Computed properties of MnFe2Ru2Ni7 (Pmmm)

This crystal was derived from MnFe2Co2Ni7 (Pmmm; itself made from Ni3Fe by substitution) by replacing Co by Ru.

How was it computed?
Structure relaxed by PBE in the program VASP. Also run on that structure: SCAN (VASP). Relaxed separately: the machine-learned potential MACE-MPA-0.

Computing times, on virtual CPUs of a shared server
Method | k-points | One run
PBE (VASP) | 9×9×3 | 3.1 min on 8 CPUs
SCAN (VASP) | 9×9×3 | 10 min on 8 CPUs
MACE-MPA-0 | n/a | under 1 s on 1 CPU
One run is the wall time to compute the 12-atom cell from scratch, at fixed geometry with those k-points, plus any analysis of its bands, orbitals and charges, which differs between methods.

The density of states is a broadened average over interpolated bands, and can be 20% or more from the value at the Fermi level itself. The formation energy's elemental references include antiferromagnetic fcc Mn. Bulk MnFe2Ru2Ni7 was computed with parallel spins. At its relaxed geometry under PBE, one antiparallel start ends within 15 meV per magnetic atom, so the true order is left open.

Where are the atoms?
The crystal is orthorhombic (Pmmm). Its primitive cell in POSCAR format:
MnFe2Ru2Ni7
1.0
3.6574 0 0
0 3.5752 0
0 0 10.7033
Mn Fe Ru Ni
1 2 2 7
Direct
0 0 0
0 0 0.6619
0 0 0.3381
0 0.5 0.83
0 0.5 0.17
0.5 0 0.8289
0.5 0.5 0
0 0.5 0.5
0.5 0 0.5
0.5 0.5 0.662
0.5 0 0.1711
0.5 0.5 0.338

What is known of its stability?
At 0 K, MACE-MPA-0 finds no imaginary vibration in a supercell of 48 atoms.

What does the calculation predict?
Property | PBE | MACE-MPA-0 | SCAN
Formation energy (eV/atom) | 0.015 | −0.003 | n/a
Spin moment per atom (μB) | 0.95 | n/a | 1.33
Volume per atom (Å³) | 11.66 | 11.81 | n/a
Bulk modulus (GPa) | n/a | 207 | n/a
Density of states within 0.4 eV of E_F (states/eV per atom) | 1.24 | n/a | 0.79

It has no band gap in PBE, and the states at the Fermi level are mainly Ni d and Ru d.